Relaxed structures: FeB

In FeB, a fraction x of the Fe atoms was replaced by Ni. Every composition used one cell of 8 atoms with 4 of these sites, and the atoms and the lattice relaxed.

FeNi3B4 (Pm), relaxed in PBEsol (VASP):
{"group": "Pm", "cell": {"a": 3.899, "b": 2.962, "c": 5.39, "beta": 90.37}, "sites": [["B", "1a", 0.1263, 0, 0.9741], ["B", "1a", 0.3796, 0, 0.4599], ["B", "1b", 0.6133, 0.5, 0.5294], ["B", "1b", 0.8781, 0.5, 0.0361], ["Fe", "1b", 0.3816, 0.5, 0.1776], ["Ni", "1a", 0.6229, 0, 0.8174], ["Ni", "1a", 0.8809, 0, 0.3249], ["Ni", "1b", 0.1172, 0.5, 0.6807]]}
